Relaxed structures: SnZn4Se5

Biaxial strain was applied to SnZn4Se5 in the (001) plane. Positive strain is tensile. Indices refer to the conventional cell of the ordered crystal (Imm2). The atoms and the rest of the lattice relaxed, so that the only stress is the imposed one.

SnZn4Se5 (Imm2), relaxed in PBEsol:
{"group": "Imm2", "cell": {"a": 4.012, "b": 21.528, "c": 5.697}, "sites": [["Se", "2b", 0, 0.5, 0.1657], ["Se", "4d", 0, 0.1187, 0.2629], ["Se", "4d", 0, 0.3004, 0.2652], ["Sn", "2a", 0, 0, 0.0106], ["Zn", "4d", 0, 0.2095, 0.0099], ["Zn", "4d", 0, 0.3901, 0.999]]}

SnZn4Se5 (Imm2), -0.5% biaxial strain in the (001) plane, relaxed in r2SCAN:
{"group": "Imm2", "cell": {"a": 4.012, "b": 21.609, "c": 5.777}, "sites": [["Se", "2b", 0, 0.5, 0.1656], ["Se", "4d", 0, 0.119, 0.2636], ["Se", "4d", 0, 0.3003, 0.2657], ["Sn", "2a", 0, 0, 0.0065], ["Zn", "4d", 0, 0.2093, 0.0111], ["Zn", "4d", 0, 0.3893, 0.9985]]}

SnZn4Se5 (Imm2), -0.5% biaxial strain in the (001) plane, relaxed in PBEsol:
{"group": "Imm2", "cell": {"a": 3.992, "b": 21.419, "c": 5.739}, "sites": [["Se", "2b", 0, 0.5, 0.8341], ["Se", "4d", 0, 0.1187, 0.7369], ["Se", "4d", 0, 0.3005, 0.7349], ["Sn", "2a", 0, 0, 0.9905], ["Zn", "4d", 0, 0.2094, 0.9902], ["Zn", "4d", 0, 0.3901, 0.0008]]}

SnZn4Se5 (Imm2), +0.5% biaxial strain in the (001) plane, relaxed in r2SCAN:
{"group": "Imm2", "cell": {"a": 4.053, "b": 21.826, "c": 5.695}, "sites": [["Se", "2b", 0, 0.5, 0.1651], ["Se", "4d", 0, 0.1189, 0.2631], ["Se", "4d", 0, 0.3001, 0.2659], ["Sn", "2a", 0, 0, 0.0084], ["Zn", "4d", 0, 0.2093, 0.0112], ["Zn", "4d", 0, 0.3891, 0.998]]}

SnZn4Se5 (Imm2), +0.5% biaxial strain in the (001) plane, relaxed in PBEsol:
{"group": "Imm2", "cell": {"a": 4.032, "b": 21.635, "c": 5.654}, "sites": [["Se", "2b", 0, 0.5, 0.8346], ["Se", "4d", 0, 0.1186, 0.7374], ["Se", "4d", 0, 0.3004, 0.7347], ["Sn", "2a", 0, 0, 0.9883], ["Zn", "4d", 0, 0.2095, 0.9901], ["Zn", "4d", 0, 0.39, 0.0013]]}

SnZn4Se5 (Imm2), +1% biaxial strain in the (001) plane, relaxed in r2SCAN:
{"group": "Imm2", "cell": {"a": 4.073, "b": 21.935, "c": 5.653}, "sites": [["Se", "2b", 0, 0.5, 0.8351], ["Se", "4d", 0, 0.1189, 0.7372], ["Se", "4d", 0, 0.3, 0.734], ["Sn", "2a", 0, 0, 0.9906], ["Zn", "4d", 0, 0.2093, 0.9887], ["Zn", "4d", 0, 0.389, 0.0023]]}

SnZn4Se5 (Imm2), +1% biaxial strain in the (001) plane, relaxed in PBEsol:
{"group": "Imm2", "cell": {"a": 4.052, "b": 21.742, "c": 5.61}, "sites": [["Se", "2b", 0, 0.5, 0.165], ["Se", "4d", 0, 0.1186, 0.2623], ["Se", "4d", 0, 0.3003, 0.2654], ["Sn", "2a", 0, 0, 0.0127], ["Zn", "4d", 0, 0.2095, 0.01], ["Zn", "4d", 0, 0.39, 0.9985]]}

SnZn4Se5 (Imm2), +1% biaxial strain in the (001) plane, other dimensions held, relaxed in r2SCAN:
{"group": "Imm2", "cell": {"a": 4.073, "b": 21.935, "c": 5.736}, "sites": [["Se", "2b", 0, 0.5, 0.8351], ["Se", "4d", 0, 0.1187, 0.7362], ["Se", "4d", 0, 0.2998, 0.7335], ["Sn", "2a", 0, 0, 0.9949], ["Zn", "4d", 0, 0.2089, 0.9879], ["Zn", "4d", 0, 0.3885, 0.0024]]}

SnZn4Se5 (Imm2), +1% biaxial strain in the (001) plane, other dimensions held, relaxed in PBEsol:
{"group": "Imm2", "cell": {"a": 4.052, "b": 21.742, "c": 5.697}, "sites": [["Se", "2b", 0, 0.5, 0.835], ["Se", "4d", 0, 0.1184, 0.7368], ["Se", "4d", 0, 0.3, 0.7342], ["Sn", "2a", 0, 0, 0.9917], ["Zn", "4d", 0, 0.209, 0.9891], ["Zn", "4d", 0, 0.3894, 0.0015]]}
